Relaxed structures: Li2HfWO6

One point defect at a time was put into Li2HfWO6: Li vacancy (3-fold site); W-on-Li antisite (3-fold site); Hf vacancy. The perfect cell has 40 atoms. Its lattice was held, and the atoms relaxed.

A neutral Li vacancy (3-fold site) in Li2HfWO6 (R3), 40-atom cell, spin-polarized, relaxed in PBE (VASP):
{"group": "R3", "cell": {"a": 10.414, "c": 13.94}, "sites": [["Hf", "3a", 0, 0, 0.4914], ["Hf", "9b", 0.0125, 0.507, 0.4988], ["Li", "3a", 0, 0, 0.7015], ["Li", "9b", 0.005, 0.5034, 0.2815], ["Li", "9b", 0.0104, 0.5042, 0.7837], ["O", "9b", 0.0018, 0.8135, 0.7309], ["O", "9b", 0.0087, 0.6898, 0.2406], ["O", "9b", 0.0118, 0.156, 0.916], ["O", "9b", 0.0161, 0.8437, 0.4028], ["O", "9b", 0.0172, 0.2118, 0.2375], ["O", "9b", 0.0299, 0.353, 0.4046], ["O", "9b", 0.1653, 0.1401, 0.0743], ["O", "9b", 0.1682, 0.0255, 0.578], ["W", "3a", 0, 0, 0.0018], ["W", "9b", 0.0077, 0.5057, 0.9958]]}

A neutral W-on-Li antisite (3-fold site) in Li2HfWO6 (R3), 40-atom cell, spin-polarized, relaxed in PBE (VASP):
{"group": "R3", "cell": {"a": 10.414, "c": 13.94}, "sites": [["Hf", "3a", 0, 0, 0.5212], ["Hf", "9b", 0.0086, 0.5048, 0.49], ["Li", "3a", 0, 0, 0.7763], ["Li", "9b", 0.0071, 0.5054, 0.7869], ["Li", "9b", 0.1617, 0.8248, 0.6057], ["O", "9b", 0.0002, 0.8465, 0.411], ["O", "9b", 0.0008, 0.1691, 0.232], ["O", "9b", 0.0107, 0.7012, 0.2377], ["O", "9b", 0.0109, 0.1533, 0.8997], ["O", "9b", 0.0179, 0.3367, 0.4032], ["O", "9b", 0.1395, 0.672, 0.3994], ["O", "9b", 0.1658, 0.1413, 0.0598], ["O", "9b", 0.1725, 0.4818, 0.2476], ["W", "3a", 0, 0, 0.313], ["W", "3a", 0, 0, 0.9915], ["W", "9b", 0.0182, 0.5083, 0.995]]}

A neutral Hf vacancy in Li2HfWO6 (R3), 40-atom cell, spin-polarized, relaxed in PBE (VASP):
{"group": "R3", "cell": {"a": 10.414, "c": 13.94}, "sites": [["Hf", "9b", 0.1638, 0.3341, 0.8311], ["Li", "3a", 0, 0, 0.3292], ["Li", "3a", 0, 0, 0.7858], ["Li", "9b", 0.1681, 0.8238, 0.6061], ["Li", "9b", 0.1768, 0.3583, 0.1228], ["O", "9b", 0.0042, 0.8207, 0.728], ["O", "9b", 0.0107, 0.6532, 0.9006], ["O", "9b", 0.013, 0.1959, 0.2401], ["O", "9b", 0.016, 0.8444, 0.3949], ["O", "9b", 0.0179, 0.1541, 0.9041], ["O", "9b", 0.0295, 0.351, 0.4047], ["O", "9b", 0.1356, 0.4499, 0.2345], ["O", "9b", 0.1672, 0.1405, 0.0645], ["W", "3a", 0, 0, 0.9968], ["W", "9b", 0.0022, 0.5122, 0.9999]]}
